Relaxed structures: MoRu3

In MoRu3, every Mo atom was replaced by Cu, Rh or Pt. Each began in the structure of MoRu3, and the atoms and the lattice relaxed within its symmetry.

MoRu3 (P-6m2), relaxed in PBEsol (our DFT code):
{"group": "P-6m2", "cell": {"a": 2.714, "c": 8.667}, "sites": [["Mo", "1e", "2/3", "1/3", 0], ["Ru", "1f", "2/3", "1/3", 0.5], ["Ru", "2h", "1/3", "2/3", 0.2557]]}

MoRu3 (P-6m2), relaxed in LDA (Quantum ESPRESSO):
{"group": "P-6m2", "cell": {"a": 2.698, "c": 8.615}, "sites": [["Mo", "1e", "2/3", "1/3", 0], ["Ru", "1f", "2/3", "1/3", 0.5], ["Ru", "2h", "1/3", "2/3", 0.2558]]}

MoRu3 (P-6m2), relaxed in r2SCAN (our DFT code):
{"group": "P-6m2", "cell": {"a": 2.727, "c": 8.707}, "sites": [["Mo", "1e", "2/3", "1/3", 0], ["Ru", "1f", "2/3", "1/3", 0.5], ["Ru", "2h", "1/3", "2/3", 0.256]]}

CuRu3 (P-6m2), relaxed in LDA (Quantum ESPRESSO):
{"group": "P-6m2", "cell": {"a": 2.655, "c": 8.359}, "sites": [["Cu", "1e", "2/3", "1/3", 0], ["Ru", "1f", "2/3", "1/3", 0.5], ["Ru", "2h", "1/3", "2/3", 0.2532]]}

RhRu3 (P-6m2), relaxed in LDA (Quantum ESPRESSO):
{"group": "P-6m2", "cell": {"a": 2.674, "c": 8.484}, "sites": [["Rh", "1e", "2/3", "1/3", 0], ["Ru", "1f", "2/3", "1/3", 0.5], ["Ru", "2h", "1/3", "2/3", 0.2549]]}

PtRu3 (P-6m2), relaxed in PBEsol (our DFT code):
{"group": "P-6m2", "cell": {"a": 2.709, "c": 8.67}, "sites": [["Pt", "1e", "2/3", "1/3", 0], ["Ru", "1f", "2/3", "1/3", 0.5], ["Ru", "2h", "1/3", "2/3", 0.2623]]}

PtRu3 (P-6m2), relaxed in LDA (Quantum ESPRESSO):
{"group": "P-6m2", "cell": {"a": 2.693, "c": 8.61}, "sites": [["Pt", "1e", "2/3", "1/3", 0], ["Ru", "1f", "2/3", "1/3", 0.5], ["Ru", "2h", "1/3", "2/3", 0.262]]}

CuRu3 (P-6m2), held on the lattice of MoRu3, relaxed in PBEsol (our DFT code):
{"group": "P-6m2", "cell": {"a": 2.714, "c": 8.667}, "sites": [["Cu", "1e", "2/3", "1/3", 0], ["Ru", "1f", "2/3", "1/3", 0.5], ["Ru", "2h", "1/3", "2/3", 0.2582]]}

CuRu3 (P-6m2), held on the lattice of MoRu3, relaxed in LDA (Quantum ESPRESSO):
{"group": "P-6m2", "cell": {"a": 2.698, "c": 8.616}, "sites": [["Cu", "1e", "2/3", "1/3", 0], ["Ru", "1f", "2/3", "1/3", 0.5], ["Ru", "2h", "1/3", "2/3", 0.2575]]}
